Relaxed structures: CdIn2O4

In CdIn2O4, one Cd atom in 4 was replaced by Al, Ga or Sb. All runs used one cell of 28 atoms, in which the atoms and the lattice relaxed.

CdIn2O4 (I41/amd), relaxed in PBEsol (VASP):
{"group": "I4_1/amd", "origin": 2, "cell": {"a": 6.512, "c": 9.207}, "sites": [["Cd", "4a", 0, 0.25, 0.875], ["In", "8d", 0, 0, 0.5], ["O", "16h", 0, 0.0259, 0.2629]]}

Al substituting for Cd in CdIn2O4 (I41/amd), 1 in 4, relaxed in PBEsol (VASP):
{"group": "P-4m2", "cell": {"a": 6.44, "c": 9.19}, "sites": [["Al", "1c", 0.5, 0.5, 0.5], ["Cd", "1a", 0, 0, 0], ["Cd", "2g", 0, 0.5, 0.7509], ["In", "4j", 0, 0.2538, 0.3812], ["In", "4k", 0.2542, 0.5, 0.1298], ["O", "4j", 0, 0.2245, 0.6124], ["O", "4j", 0, 0.2792, 0.149], ["O", "4k", 0.262, 0.5, 0.3842], ["O", "4k", 0.2734, 0.5, 0.8904]]}

Ga substituting for Cd in CdIn2O4 (I41/amd), 1 in 4, relaxed in PBEsol (VASP):
{"group": "P-4m2", "cell": {"a": 6.461, "c": 9.199}, "sites": [["Cd", "1a", 0, 0, 0], ["Cd", "2g", 0, 0.5, 0.7504], ["Ga", "1c", 0.5, 0.5, 0.5], ["In", "4j", 0, 0.252, 0.3796], ["In", "4k", 0.2533, 0.5, 0.1282], ["O", "4j", 0, 0.2244, 0.6123], ["O", "4j", 0, 0.2786, 0.1463], ["O", "4k", 0.2527, 0.5, 0.3789], ["O", "4k", 0.274, 0.5, 0.8897]]}

Sb substituting for Cd in CdIn2O4 (I41/amd), 1 in 4, relaxed in PBEsol (VASP):
{"group": "P-4m2", "cell": {"a": 6.552, "c": 9.265}, "sites": [["Cd", "1a", 0, 0, 0], ["Cd", "2g", 0, 0.5, 0.7523], ["In", "4j", 0, 0.2454, 0.3738], ["In", "4k", 0.2488, 0.5, 0.1218], ["O", "4j", 0, 0.226, 0.6099], ["O", "4j", 0, 0.2775, 0.1406], ["O", "4k", 0.2262, 0.5, 0.3656], ["O", "4k", 0.2786, 0.5, 0.886], ["Sb", "1c", 0.5, 0.5, 0.5]]}
